EuPdGe2 (Immm)

The starting structure is that of TbPdGe2 (Immm), with Tb replaced by Eu.

Method
VASP relaxed the atoms and the lattice in PBE+U, with PBE PAW potentials (Ge_d, Pd, Eu), a 520 eV cutoff, Gaussian smearing of 0.1 eV, U = 6 eV on Eu f and 6×6×6 k-points along the computed cell's own vectors. The spins are collinear and spin–orbit coupling is left out, so no moment has an orbital part. An atom's moment is the part within a sphere round it, so the atoms' moments needn't add up to the cell's. In a test, a search of spin orders like the one below ended with antiparallel spins for three in four known antiferromagnets, and with parallel ones for seven in eight ferromagnets.

Computing times, on virtual CPUs of a shared Intel Xeon server
Method | k-points | Work | Runs | Total CPU time
PBE+U (VASP) | 6×6×6 | 1 cell of 16 atoms, relaxed | 5 | 100 h
A total includes any relaxation, mostly from another method's geometry, and further runs for band edges, spin states, other properties or references, whose cells and meshes can differ.

The PBE+U formation energy is against the pure elements, each relaxed by the same method, and has no fitted corrections. In a test on known compounds, such values lay typically 0.05 eV per atom from measured enthalpies, and over 0.18 in one case of ten. It doesn't show whether the crystal is stable against other compounds.

Structure
The crystal is orthorhombic (Immm). Its 16-atom cell in extended XYZ format, in Å:
16
Lattice="-4.5485 0 0 0 9.0939 0 2.2743 -4.547 -8.2468" pbc="T T T"
Ge 0 1.338 -3.184
Ge -2.274 3.209 -5.063
Ge -2.274 5.885 -5.063
Ge 0 -1.338 -3.184
Ge -2.274 4.547 -1.226
Ge 0 4.547 -6.91
Ge -2.274 0 -1.337
Ge 0 0 -7.021
Pd 0 2.275 -5.774
Pd -2.274 6.822 -2.473
Pd -2.274 2.272 -2.473
Pd 0 -2.275 -5.774
Eu 0 6.774 0
Eu 0 2.32 0
Eu 0 4.547 -3.35
Eu -2.274 0 -4.897

Spin moments in μB, in the same order of atoms:
PBE+U: 0.00 0.00 0.00 0.00 0.00 0.00 0.00 0.00 −0.01 −0.01 −0.01 −0.01 6.72 6.72 6.70 6.70

Results
Property | Method and value
Net spin moment of the 16-atom cell | PBE+U gives 28.36 μB
Formation energy | PBE+U gives −0.634 eV/atom
Volume | PBE+U gives 21.32 Å³ per atom

In PBE+U the state given has parallel spins, and no gap or one of under 0.1 eV. Its spins started with sizes of 7 μB on Eu. The crystal was first relaxed from a start with parallel spins, and two other patterns of signs were then tried at that geometry. The first state is the one given. The nearest other had antiparallel spins that cancel, and lay within 1 meV per atom of Eu of it, above or below. So small a difference leaves the true order open. The relaxation kept the symmetry of the atoms and their starting spins. Any distortions of under 0.02 Å were then averaged out.